Relaxed structures: PdNiInSn

A uniaxial stress strained PdNiInSn along [001]. Positive strain is tensile. Indices refer to the conventional cell of the ordered crystal (P4mm). The atoms and the rest of the lattice relaxed, so that the only stress is the imposed one.

PdNiInSn (P4mm), unstable to distortion according to a learned potential, relaxed in SOGGA (VASP):
{"group": "P4mm", "cell": {"a": 3.531, "c": 5.454}, "sites": [["In", "1b", 0.5, 0.5, 0.829], ["Ni", "1a", 0, 0, 0.6514], ["Pd", "1b", 0.5, 0.5, 0.3538], ["Sn", "1a", 0, 0, 0.1658]]}

PdNiInSn (P4mm), unstable to distortion according to a learned potential, relaxed in vdW-DF2 (SIESTA):
{"group": "P4mm", "cell": {"a": 3.845, "c": 5.701}, "sites": [["In", "1b", 0.5, 0.5, 0.814], ["Ni", "1a", 0, 0, 0.671], ["Pd", "1b", 0.5, 0.5, 0.336], ["Sn", "1a", 0, 0, 0.179]]}

PdNiInSn (P4mm), -1.2% uniaxial strain along [001], relaxed in r2SCAN (VASP):
{"group": "P4mm", "cell": {"a": 3.618, "c": 5.392}, "sites": [["In", "1b", 0.5, 0.5, 0.8271], ["Ni", "1a", 0, 0, 0.6591], ["Pd", "1b", 0.5, 0.5, 0.3459], ["Sn", "1a", 0, 0, 0.1679]]}

PdNiInSn (P4mm), -1.2% uniaxial strain along [001], relaxed in PBEsol (VASP):
{"group": "P4mm", "cell": {"a": 3.572, "c": 5.391}, "sites": [["In", "1b", 0.5, 0.5, 0.8284], ["Ni", "1a", 0, 0, 0.6551], ["Pd", "1b", 0.5, 0.5, 0.3497], ["Sn", "1a", 0, 0, 0.1668]]}

PdNiInSn (P4mm), -1.2% uniaxial strain along [001], relaxed in SOGGA (VASP):
{"group": "P4mm", "cell": {"a": 3.546, "c": 5.389}, "sites": [["In", "1b", 0.5, 0.5, 0.8301], ["Ni", "1a", 0, 0, 0.6524], ["Pd", "1b", 0.5, 0.5, 0.3522], ["Sn", "1a", 0, 0, 0.1653]]}

PdNiInSn (P4mm), -1.2% uniaxial strain along [001], relaxed in vdW-DF2 (SIESTA):
{"group": "P4mm", "cell": {"a": 3.871, "c": 5.628}, "sites": [["In", "1b", 0.5, 0.5, 0.8144], ["Ni", "1a", 0, 0, 0.6728], ["Pd", "1b", 0.5, 0.5, 0.333], ["Sn", "1a", 0, 0, 0.1798]]}

PdNiInSn (P4mm), -2.4% uniaxial strain along [001], relaxed in r2SCAN (VASP):
{"group": "P4mm", "cell": {"a": 3.637, "c": 5.327}, "sites": [["In", "1b", 0.5, 0.5, 0.8281], ["Ni", "1a", 0, 0, 0.6596], ["Pd", "1b", 0.5, 0.5, 0.3447], ["Sn", "1a", 0, 0, 0.1676]]}

PdNiInSn (P4mm), -2.4% uniaxial strain along [001], relaxed in PBEsol (VASP):
{"group": "P4mm", "cell": {"a": 3.59, "c": 5.326}, "sites": [["In", "1b", 0.5, 0.5, 0.8294], ["Ni", "1a", 0, 0, 0.656], ["Pd", "1b", 0.5, 0.5, 0.3482], ["Sn", "1a", 0, 0, 0.1664]]}

PdNiInSn (P4mm), -2.4% uniaxial strain along [001], relaxed in SOGGA (VASP):
{"group": "P4mm", "cell": {"a": 3.563, "c": 5.323}, "sites": [["In", "1b", 0.5, 0.5, 0.8311], ["Ni", "1a", 0, 0, 0.6534], ["Pd", "1b", 0.5, 0.5, 0.3507], ["Sn", "1a", 0, 0, 0.1648]]}

PdNiInSn (P4mm), -2.4% uniaxial strain along [001], relaxed in vdW-DF2 (SIESTA):
{"group": "P4mm", "cell": {"a": 3.894, "c": 5.559}, "sites": [["In", "1b", 0.5, 0.5, 0.8154], ["Ni", "1a", 0, 0, 0.6734], ["Pd", "1b", 0.5, 0.5, 0.3314], ["Sn", "1a", 0, 0, 0.1798]]}

PdNiInSn (P4mm), -3.6% uniaxial strain along [001], relaxed in r2SCAN (VASP):
{"group": "P4mm", "cell": {"a": 3.656, "c": 5.261}, "sites": [["In", "1b", 0.5, 0.5, 0.8289], ["Ni", "1a", 0, 0, 0.6599], ["Pd", "1b", 0.5, 0.5, 0.3437], ["Sn", "1a", 0, 0, 0.1676]]}

PdNiInSn (P4mm), -3.6% uniaxial strain along [001], relaxed in PBEsol (VASP):
{"group": "P4mm", "cell": {"a": 3.607, "c": 5.26}, "sites": [["In", "1b", 0.5, 0.5, 0.8303], ["Ni", "1a", 0, 0, 0.6567], ["Pd", "1b", 0.5, 0.5, 0.347], ["Sn", "1a", 0, 0, 0.166]]}

PdNiInSn (P4mm), -3.6% uniaxial strain along [001], relaxed in SOGGA (VASP):
{"group": "P4mm", "cell": {"a": 3.58, "c": 5.258}, "sites": [["In", "1b", 0.5, 0.5, 0.8321], ["Ni", "1a", 0, 0, 0.6541], ["Pd", "1b", 0.5, 0.5, 0.3495], ["Sn", "1a", 0, 0, 0.1644]]}

PdNiInSn (P4mm), -3.6% uniaxial strain along [001], relaxed in vdW-DF2 (SIESTA):
{"group": "P4mm", "cell": {"a": 3.912, "c": 5.491}, "sites": [["In", "1b", 0.5, 0.5, 0.8161], ["Ni", "1a", 0, 0, 0.6738], ["Pd", "1b", 0.5, 0.5, 0.3302], ["Sn", "1a", 0, 0, 0.18]]}

PdNiInSn (P4mm), -3.6% uniaxial strain along [001], other dimensions held, relaxed in r2SCAN (VASP):
{"group": "P4mm", "cell": {"a": 3.601, "c": 5.261}, "sites": [["In", "1b", 0.5, 0.5, 0.8301], ["Ni", "1a", 0, 0, 0.6576], ["Pd", "1b", 0.5, 0.5, 0.3466], ["Sn", "1a", 0, 0, 0.1658]]}

PdNiInSn (P4mm), -3.6% uniaxial strain along [001], other dimensions held, relaxed in PBEsol (VASP):
{"group": "P4mm", "cell": {"a": 3.556, "c": 5.26}, "sites": [["In", "1b", 0.5, 0.5, 0.8313], ["Ni", "1a", 0, 0, 0.6546], ["Pd", "1b", 0.5, 0.5, 0.3496], ["Sn", "1a", 0, 0, 0.1646]]}

PdNiInSn (P4mm), -3.6% uniaxial strain along [001], other dimensions held, relaxed in SOGGA (VASP):
{"group": "P4mm", "cell": {"a": 3.531, "c": 5.258}, "sites": [["In", "1b", 0.5, 0.5, 0.8328], ["Ni", "1a", 0, 0, 0.6522], ["Pd", "1b", 0.5, 0.5, 0.3519], ["Sn", "1a", 0, 0, 0.1631]]}

PdNiInSn (P4mm), -3.6% uniaxial strain along [001], other dimensions held, relaxed in vdW-DF2 (SIESTA):
{"group": "P4mm", "cell": {"a": 3.851, "c": 5.491}, "sites": [["In", "1b", 0.5, 0.5, 0.8188], ["Ni", "1a", 0, 0, 0.6696], ["Pd", "1b", 0.5, 0.5, 0.3347], ["Sn", "1a", 0, 0, 0.1769]]}
